ZrTi2S2Se4 (C2)

ZrTi2S2Se4 was derived from SnPt2S2Se4 (C2; itself made from PtSe2 by substitution) by replacing Pt by Hf, then replacing Sn by Zr, then replacing Hf by Ti.

Method
We optimised the atoms and lattice with plane-wave rVV10 in the DFT code, keeping the symmetry. We then ran the hybrid HSE06 on the result. For comparison we relaxed it with r2SCAN+rVV10.

Computing times, on virtual CPUs of a shared AMD EPYC server
Method | k-points | One run
rVV10 | 6×6×6 | 86 s on 1 CPU
r2SCAN+rVV10 | 6×6×6 | 84 s on 1 CPU
HISS | 4×4×3 | 2 min on 2 CPUs
HSE06 | 6×6×6 | 78 s on 8 CPUs
PBEsol+DMFT (w2dynamics) | 6×6×6 | not given
One run is the wall time to compute the 9-atom cell from scratch, at fixed geometry with those k-points, plus any analysis of its bands, orbitals and charges, which differs between methods. DMFT's k-points and times are for primitive cells, which can have fewer atoms, and one run covers its bands and all the iterations of its loop.

The formation energy's elemental references include the S8 molecule. The geometry comes from the rVV10 functional, which tends to make lattice constants too large, by up to about 3%.

Structure
data_ZrTi2S2Se4
_symmetry_space_group_name_H-M 'C2'
_symmetry_Int_Tables_number 5
_cell_length_a 6.27
_cell_length_b 10.882
_cell_length_c 6.019
_cell_angle_alpha 90
_cell_angle_beta 91.01
_cell_angle_gamma 90
loop_
_atom_site_label
_atom_site_fract_x
_atom_site_fract_y
_atom_site_fract_z
S1 0.1798 0.1732 0.2315
Se1 0.1564 0.4984 0.2621
Se2 0.1754 0.8278 0.2636
Zr1 0 0.0046 0
Ti1 0 0.3292 0
Ti2 0 0.6674 0

Properties
Property | Method and value
Band gap (eV) | rVV10 gives 0.00, HSE06 gives 0.59, r2SCAN+rVV10 gives 0.17
Formation energy (eV/atom) | rVV10 gives −1.267, r2SCAN+rVV10 gives −1.479
Volume per atom (Å³) | rVV10 gives 22.81, r2SCAN+rVV10 gives 22.47
Bulk modulus (GPa) | r2SCAN+rVV10 gives 36
Harmonic-mean hole mass (m_e) | HSE06 gives 0.28
Shear modulus (GPa) | r2SCAN+rVV10 gives 25

It has no band gap in rVV10. The hybrid HISS in a DFT program disagrees on the band gap, giving 0.94 eV. Dynamical mean-field theory (PBEsol+DMFT in w2dynamics; U = 3.7 eV and J = 0.57 eV on Ti d; a static U of 3 eV on S p and 3 eV on Se p) describes the paramagnet at 600 K. Such results depend on U and J, and some true Mott insulators stay metals. The paramagnet is a semimetal, or has a gap too narrow to survive at this temperature. It has no large unscreened d moment.

Stability
At 0 K, rVV10 finds no imaginary vibration at the zone centre.